Na2MgVF8 (I-4)

The starting structure is that of Li2CaHfF8 (I-4), with Hf replaced by V, Li replaced by Na, and Ca replaced by Mg.

VASP relaxed the atoms and the lattice in PBE+U, with PBE PAW potentials (F, Na_pv, Mg, V_pv), a 520 eV cutoff, Gaussian smearing of 0.05 eV, U = 3.25 eV on V d and 6×6×6 k-points along the computed cell's own vectors. r2SCAN was run once at that geometry, with no U, from the same starting spins. The spins are collinear and spin–orbit coupling is left out, so no moment has an orbital part. An atom's moment is the part within a sphere round it, so the atoms' moments needn't add up to the cell's. In a test, such moments on V to Ni lay typically 0.2 to 0.4 μB from measured ordered moments. In a test, a search of spin orders like the one below ended with antiparallel spins for three in four known antiferromagnets, and with parallel ones for seven in eight ferromagnets.

Computing times, on virtual CPUs of a shared server
Method | k-points | Work | Runs | Total CPU time
PBE+U (VASP) | 6×6×6 | 1 cell of 12 atoms, relaxed | 7 | 2.6 h
r2SCAN (VASP) | 6×6×6 | 1 cell of 12 atoms, fixed geometry | 1 | 49 min
A total includes any relaxation, mostly from another method's geometry, and further runs for band edges, spin states, other properties or references, whose cells and meshes can differ.

A machine-learned potential finds that the relaxed structure, once disturbed, distorts and gains about 61 meV per atom or more. The PBE+U formation energy is against the pure elements, each relaxed by the same method but with no U on V. It includes the fitted corrections of Wang et al. (2021) that the Materials Project uses: −0.462 eV for each F and −1.700 eV for each V. In a test on known compounds, such values lay typically 0.05 eV per atom from measured enthalpies, and over 0.18 in one case of ten. It doesn't show whether the crystal is stable against other compounds.

The crystal is tetragonal, I-4 (No. 82), with a = 5.262 Å, c = 10.899 Å. These and the sites are of the conventional cell, and the computed one has 12 atoms.

Element | Site | Position | Spin moment in PBE+U (μB) | Spin moment in r2SCAN (μB)
F | 8g | 0.2569, 0.1800, 0.1686 | −0.01 | −0.01
F | 8g | 0.2166, 0.2117, 0.4024 | 0.00 | 0.00
Na | 2c | 0, 1/2, 1/4 | 0.00 | 0.00
Na | 2a | 0, 0, 0 | 0.00 | 0.00
Mg | 2b | 0, 0, 1/2 | 0.00 | 0.00
V | 2d | 1/2, 0, 1/4 | 1.00 | 0.99

Net spin moment of the 12-atom cell: PBE+U gives 1.00 μB, r2SCAN gives 1.00 μB
Formation energy: PBE+U gives −3.160 eV/atom
Volume: PBE+U gives 12.57 Å³ per atom

In PBE+U the state given has parallel spins, and a gap at the computed k-points. Its spins started with sizes of 3 μB on V. The crystal was first relaxed from a start with parallel spins, and two other patterns of signs were then tried at that geometry. The first state is the one given. The nearest other had antiparallel spins that cancel, and lay within 1 meV per atom of V of it, above or below. So small a difference leaves the true order open. The relaxation kept the symmetry of the atoms and their starting spins. Any distortions of under 0.02 Å were then averaged out.